Zr2Nb3N5 (I4/mmm)

The starting structure is that of NbN (Fm-3m), with 2/5 of the Nb replaced by Zr in one ordered arrangement.

How was it computed?
PBEsol: plane-wave DFT (VASP), gave the structure
PET-OMat-S: machine-learned potential, relaxed for itself

Computing times, on virtual CPUs of a shared server
Method | k-points | One run
PBEsol (VASP) | 9×9×9 | 3.9 min on 2 CPUs
r2SCAN (VASP) | 9×9×9 | 2.2 min on 8 CPUs
PET-OMat-S | n/a | under 1 s on 1 CPU
One run is the wall time to compute the 10-atom cell from scratch, at fixed geometry with those k-points, plus any analysis of its bands, orbitals and charges, which differs between methods.

A machine-learned potential finds that this structure, once disturbed, distorts and gains at least 36 meV per atom. The density of states is a broadened average over interpolated bands, and can be 20% or more from the value at the Fermi level itself.

Where are the atoms?
{"space_group": "I4/mmm (No. 139)", "abc_angstrom": [3.148, 3.148, 22.232], "angles": [90, 90, 90], "sites": [["N", "4e", 0, 0, 0.0974], ["N", "4e", 0, 0, 0.3007], ["N", "2b", 0, 0, 0.5], ["Zr", "4e", 0, 0, 0.1968], ["Nb", "4e", 0, 0, 0.4025], ["Nb", "2a", 0, 0, 0]]}

What does the calculation predict?
Property | Method and value
Formation energy (eV/atom) | PBEsol gives −1.504, PET-OMat-S gives −1.274
Volume per atom (Å³) | PBEsol gives 11.01, PET-OMat-S gives 11.50
Bulk modulus (GPa) | PET-OMat-S gives 265
Density of states at E_F (states/eV per atom) | PBEsol gives 0.41

It has no band gap in PBEsol, and the states at the Fermi level are mainly Nb d and Zr d.

What is known of its stability?
At 0 K, PET-OMat-S finds it unstable, with imaginary vibration at the zone centre (down to 188i cm⁻¹).